Orthorhombic Ba3ZrTiSnO9 from first principles

This crystal was modelled from Ba3Ti2SnO9 (Cmmm; itself made from BaTiO3 by substitution) by replacing 50% of the Ti by Zr in an ordered pattern.

PBE: plane-wave DFT (GPAW), gave the structure
PBE+U: local-orbital DFT (SIESTA; U = 3.5 eV on Ti 3d), relaxed for itself
SevenNet-0: machine-learned potential, relaxed for itself

Computing times, on virtual CPUs of a shared server
Method | k-points | One run
PBE (GPAW) | 4×4×6 | 6.1 min on 8 CPUs
PBE+U (SIESTA) | 4×4×6 | not given
r2SCAN (VASP) | 4×4×6 | not given
SevenNet-0 | n/a | under 1 s on 1 CPU
One run is the wall time to compute the 15-atom cell from scratch, at fixed geometry with those k-points, plus any analysis of its bands, orbitals and charges, which differs between methods.

A machine-learned potential finds that this structure, once disturbed, distorts and gains at least 8 meV per atom.

The crystal is orthorhombic (Amm2). Its primitive cell in POSCAR format:
Ba3ZrTiSnO9
1.0
7.3967 5.5467 0
-9.2454 -0.0004 0
0 0 4.1632
O Zr Ti Sn Ba
9 1 1 1 3
Direct
0.4865 0.9934 0
0.829 0.171 0.5
0.6654 0.8321 0
0.8427 0.6713 0
0.1669 0.8331 0.5
0.0066 0.5135 0
0.1679 0.3346 0
0.502 0.498 0.5
0.3287 0.1573 0
0.8332 0.1668 0
0.1679 0.8321 0
0.5016 0.4984 0
0.3301 0.6699 0.5
0.6656 0.3344 0.5
0.0059 0.9941 0.5

Property | PBE | PBE+U | SevenNet-0
Band gap (eV) | 2.59 | 2.64 | n/a
Formation energy (eV/atom) | −2.842 | n/a | −2.881
Volume per atom (Å³) | 14.23 | 14.45 | 14.41
Harmonic-mean electron mass (m_e) | n/a | 0.571 | n/a

In PBE the gap is indirect; the valence edge is mainly O p; the conduction edge is mainly Ti d. LDA in the program VASP disagrees on the harmonic-mean electron mass, giving 1.787 m_e.

At 0 K, SevenNet-0 finds it unstable, with imaginary vibration at the zone centre (down to 304i cm⁻¹).